La2YGa3N6 (C2)

La2YGa3N6 was built from LaFeN2 (P3121) by replacing Fe by Ga, then replacing 33.3% of the La by Y in an ordered pattern.

Method
We optimised the atoms and lattice with plane-wave HSE06 in VASP, keeping the symmetry. For comparison we relaxed it with r2SCAN (VASP) and the machine-learned potential PET-OMAD-S.

Computing times, on virtual CPUs of a shared Intel Xeon server
Method | k-points | One run
HSE06 (VASP) | 3×3×3 | 21 min on 16 CPUs
r2SCAN (VASP) | 5×5×4 | 4.1 min on 6 CPUs
LAK (VASP) | 5×5×4 | 12 min on 2 CPUs
RS-DDH (VASP) | 3×3×2 | 6.7 min on 16 CPUs
PET-OMAD-S | n/a | under 1 s on 1 CPU
One run is the wall time to compute the 12-atom cell from scratch, at fixed geometry with those k-points, plus any analysis of its bands, orbitals and charges, which differs between methods. One run of RS-DDH (VASP) leaves out the run for its permittivity. Semilocal runs correct the energies, forces and stresses of HSE06 (VASP) for a coarse k-mesh, and a single run's time leaves them out.

The HSE06 k-mesh is coarse, which can put its gap about 0.05 eV off.

Properties
Property | HSE06 | r2SCAN | PET-OMAD-S
Band gap (eV) | 3.78 | 3.01 | n/a
Formation energy (eV/atom) | −1.024 | −1.142 | −0.876
Volume per atom (Å³) | 14.62 | 14.72 | 14.52
Bulk modulus (GPa) | n/a | n/a | 134
Harmonic-mean electron mass (m_e) | n/a | 0.749 | n/a
Harmonic-mean hole mass (m_e) | n/a | 1.50 | n/a

In HSE06 the gap is indirect. Local-orbital vdW-DF in the program SIESTA disagrees on the harmonic-mean electron mass, giving 0.947 m_e.

Stability
At 0 K, PET-OMAD-S finds no imaginary vibration at the zone centre. Its HSE06 energy of mixing from LaGaN2 and YGaN2 in the P3121 structure is +4 meV/atom.

Structure
The crystal is monoclinic (C2). Its primitive cell in extended XYZ format, in Å:
12
Lattice="0 2.8054 -4.8592 -0.0238 2.7831 4.8463 6.4674 -0.0275 -0.0159" pbc="T T T"
N 6.094 2.168 2.795
N 1.818 1.911 0.398
N 3.843 4.107 1.57
N 0.444 2.157 -2.796
N 4.661 2.038 -0.519
N 2.47 4.27 -1.479
Ga 5.389 1.138 -2.025
Ga 1.069 1.144 1.976
Ga 3.219 3.287 -0.026
Y 2.156 0.966 -1.694
La 4.239 0.974 1.677
La 0.049 3.631 -0.029

La has 4 N at 2.47 to 2.50 Å; Y has 4 N at 2.32 to 2.36 Å; Ga has 4 N at 1.90 to 2.01 Å.